Relaxed structures: ZrNbMnFe

In ZrNbMnFe, every Zr atom was replaced by Sc or Hf. Each began in the structure of ZrNbMnFe, and the atoms and the lattice relaxed within its symmetry.

ZrNbMnFe (F-43m), relaxed in LDA (ABINIT):
{"group": "F-43m", "cell": {"a": 6.093}, "sites": [["Fe", "4d", 0.25, 0.25, 0.75], ["Mn", "4c", 0.25, 0.25, 0.25], ["Nb", "4b", 0, 0, 0.5], ["Zr", "4a", 0, 0, 0]]}

ZrNbMnFe (F-43m), relaxed in SG4 (VASP):
{"group": "F-43m", "cell": {"a": 6.152}, "sites": [["Fe", "4d", 0.25, 0.25, 0.75], ["Mn", "4c", 0.25, 0.25, 0.25], ["Nb", "4b", 0, 0, 0.5], ["Zr", "4a", 0, 0, 0]]}

ZrNbMnFe (F-43m), relaxed in r2SCAN (VASP):
{"group": "F-43m", "cell": {"a": 6.202}, "sites": [["Fe", "4d", 0.25, 0.25, 0.75], ["Mn", "4c", 0.25, 0.25, 0.25], ["Nb", "4b", 0, 0, 0.5], ["Zr", "4a", 0, 0, 0]]}

ZrNbMnFe (F-43m), relaxed in HSE06 (VASP):
{"group": "F-43m", "cell": {"a": 6.191}, "sites": [["Fe", "4d", 0.25, 0.25, 0.75], ["Mn", "4c", 0.25, 0.25, 0.25], ["Nb", "4b", 0, 0, 0.5], ["Zr", "4a", 0, 0, 0]]}

HfNbMnFe (F-43m), relaxed in LDA (ABINIT):
{"group": "F-43m", "cell": {"a": 6.047}, "sites": [["Fe", "4d", 0.25, 0.25, 0.75], ["Hf", "4a", 0, 0, 0], ["Mn", "4c", 0.25, 0.25, 0.25], ["Nb", "4b", 0, 0, 0.5]]}

HfNbMnFe (F-43m), relaxed in SG4 (VASP):
{"group": "F-43m", "cell": {"a": 6.123}, "sites": [["Fe", "4d", 0.25, 0.25, 0.75], ["Hf", "4a", 0, 0, 0], ["Mn", "4c", 0.25, 0.25, 0.25], ["Nb", "4b", 0, 0, 0.5]]}

HfNbMnFe (F-43m), relaxed in r2SCAN (VASP):
{"group": "F-43m", "cell": {"a": 6.164}, "sites": [["Fe", "4d", 0.25, 0.25, 0.75], ["Hf", "4a", 0, 0, 0], ["Mn", "4c", 0.25, 0.25, 0.25], ["Nb", "4b", 0, 0, 0.5]]}

HfNbMnFe (F-43m), relaxed in HSE06 (VASP):
{"group": "F-43m", "cell": {"a": 6.157}, "sites": [["Fe", "4d", 0.25, 0.25, 0.75], ["Hf", "4a", 0, 0, 0], ["Mn", "4c", 0.25, 0.25, 0.25], ["Nb", "4b", 0, 0, 0.5]]}
